Relaxed structures: Ta3Ni4

Films of Ta3Ni4 with (100) faces were cut to different thicknesses. Each has the bulk's composition, and bare surfaces. The in-plane lattice was held at the bulk's, and all atoms relaxed.

The (100) surface of Ta3Ni4 (I4/mmm), 4.7 Å film, relaxed in r2SCAN:
21
Lattice="19.3829 0 0 0 3.1427 0 0 0 16.1313" pbc="T T F"
Ni 1.368 1.571 6.634
Ta 3.962 1.571 6.596
Ta 9.691 1.571 6.624
Ta 15.421 1.571 6.596
Ni 18.015 1.571 6.634
Ni 7.126 1.571 6.661
Ni 12.257 1.571 6.661
Ta 0 0 8.066
Ni 2.649 0 8.066
Ta 5.707 0 8.066
Ni 8.388 0 8.066
Ni 10.995 0 8.066
Ta 13.676 0 8.066
Ni 16.734 0 8.066
Ni 1.368 1.571 9.497
Ta 3.962 1.571 9.535
Ni 7.126 1.571 9.47
Ta 9.691 1.571 9.507
Ni 12.257 1.571 9.47
Ta 15.421 1.571 9.535
Ni 18.015 1.571 9.497

The (100) surface of Ta3Ni4 (I4/mmm), 4.7 Å film, relaxed in PBEsol:
21
Lattice="19.2978 0 0 0 3.1313 0 0 0 16.1313" pbc="T T F"
Ni 1.359 1.566 6.635
Ta 3.96 1.566 6.595
Ta 9.649 1.566 6.614
Ta 15.338 1.566 6.595
Ni 17.939 1.566 6.635
Ni 7.082 1.566 6.659
Ni 12.216 1.566 6.659
Ta 0 0 8.066
Ni 2.644 0 8.066
Ta 5.68 0 8.066
Ni 8.353 0 8.066
Ni 10.945 0 8.066
Ta 13.618 0 8.066
Ni 16.654 0 8.066
Ni 1.359 1.566 9.496
Ta 3.96 1.566 9.536
Ni 7.082 1.566 9.472
Ta 9.649 1.566 9.517
Ni 12.216 1.566 9.472
Ta 15.338 1.566 9.536
Ni 17.939 1.566 9.496

The (100) surface of Ta3Ni4 (I4/mmm), 6.3 Å film, relaxed in r2SCAN:
28
Lattice="19.3829 0 0 0 3.1427 0 0 0 17.697" pbc="T T F"
Ni 1.402 1.571 6.607
Ta 4.009 1.571 6.563
Ta 15.373 1.571 6.563
Ni 17.981 1.571 6.607
Ni 7.129 1.571 6.666
Ta 9.691 1.571 6.696
Ni 12.254 1.571 6.666
Ta 0 0 7.903
Ni 2.671 0 8.01
Ta 5.754 0 8.02
Ta 13.629 0 8.02
Ni 16.712 0 8.01
Ni 8.42 0 8.073
Ni 10.963 0 8.073
Ni 1.272 1.571 9.624
Ni 18.111 1.571 9.624
Ta 3.938 1.571 9.677
Ni 7.021 1.571 9.687
Ni 12.362 1.571 9.687
Ta 15.445 1.571 9.677
Ta 9.691 1.571 9.794
Ta 0 0 11.001
Ni 2.562 0 11.031
Ni 16.821 0 11.031
Ta 5.682 0 11.134
Ni 8.289 0 11.09
Ni 11.094 0 11.09
Ta 13.701 0 11.134

The (100) surface of Ta3Ni4 (I4/mmm), 6.3 Å film, relaxed in PBEsol:
28
Lattice="19.2978 0 0 0 3.1313 0 0 0 17.697" pbc="T T F"
Ni 1.394 1.566 6.621
Ta 4.016 1.566 6.564
Ta 15.282 1.566 6.564
Ni 17.904 1.566 6.621
Ni 7.085 1.566 6.659
Ta 9.649 1.566 6.678
Ni 12.213 1.566 6.659
Ta 0 0 7.924
Ni 2.661 0 8.023
Ta 5.729 0 8.028
Ta 13.569 0 8.028
Ni 16.637 0 8.023
Ni 8.378 0 8.069
Ni 10.92 0 8.069
Ni 1.271 1.566 9.628
Ni 18.027 1.566 9.628
Ta 3.92 1.566 9.669
Ni 6.988 1.566 9.674
Ni 12.31 1.566 9.674
Ta 15.378 1.566 9.669
Ta 9.649 1.566 9.773
Ta 0 0 11.019
Ni 2.564 0 11.038
Ni 16.734 0 11.038
Ta 5.633 0 11.133
Ni 8.255 0 11.076
Ni 11.043 0 11.076
Ta 13.665 0 11.133

The (100) surface of Ta3Ni4 (I4/mmm), 7.8 Å film, relaxed in r2SCAN:
35
Lattice="19.3829 0 0 0 3.1427 0 0 0 19.2627" pbc="T T F"
Ta 4.009 1.571 6.563
Ta 9.691 1.571 6.595
Ta 15.374 1.571 6.563
Ni 1.35 1.571 6.669
Ni 7.121 1.571 6.65
Ni 12.262 1.571 6.65
Ni 18.033 1.571 6.669
Ta 0 0 8.047
Ni 2.679 0 7.999
Ta 5.742 0 8.026
Ni 8.415 0 8.008
Ni 10.968 0 8.008
Ta 13.64 0 8.026
Ni 16.704 0 7.999
Ni 1.325 1.571 9.631
Ta 3.928 1.571 9.631
Ni 7.084 1.571 9.631
Ta 9.691 1.571 9.631
Ni 12.298 1.571 9.631
Ta 15.455 1.571 9.631
Ni 18.058 1.571 9.631
Ta 0 0 11.215
Ta 5.742 0 11.237
Ta 13.64 0 11.237
Ni 2.679 0 11.264
Ni 8.415 0 11.255
Ni 10.968 0 11.255
Ni 16.704 0 11.264
Ni 1.35 1.571 12.594
Ni 7.121 1.571 12.612
Ni 12.262 1.571 12.612
Ni 18.033 1.571 12.594
Ta 4.009 1.571 12.7
Ta 9.691 1.571 12.667
Ta 15.374 1.571 12.7

The (100) surface of Ta3Ni4 (I4/mmm), 7.8 Å film, relaxed in PBEsol:
35
Lattice="19.2978 0 0 0 3.1313 0 0 0 19.2627" pbc="T T F"
Ta 4.012 1.566 6.565
Ta 9.649 1.566 6.603
Ta 15.286 1.566 6.565
Ni 1.345 1.566 6.672
Ni 7.072 1.566 6.656
Ni 12.226 1.566 6.656
Ni 17.952 1.566 6.672
Ni 2.669 0 8.007
Ta 5.711 0 8.04
Ni 8.368 0 8.019
Ni 10.93 0 8.019
Ta 13.587 0 8.04
Ni 16.629 0 8.007
Ta 0 0 8.051
Ni 1.321 1.566 9.631
Ta 3.906 1.566 9.631
Ni 7.053 1.566 9.631
Ta 9.649 1.566 9.631
Ni 12.245 1.566 9.631
Ta 15.392 1.566 9.631
Ni 17.977 1.566 9.631
Ta 0 0 11.211
Ta 5.711 0 11.222
Ni 8.368 0 11.244
Ni 10.93 0 11.244
Ta 13.587 0 11.222
Ni 2.669 0 11.256
Ni 16.629 0 11.256
Ni 1.345 1.566 12.59
Ni 7.072 1.566 12.607
Ni 12.226 1.566 12.607
Ni 17.952 1.566 12.59
Ta 4.012 1.566 12.698
Ta 9.649 1.566 12.66
Ta 15.286 1.566 12.698
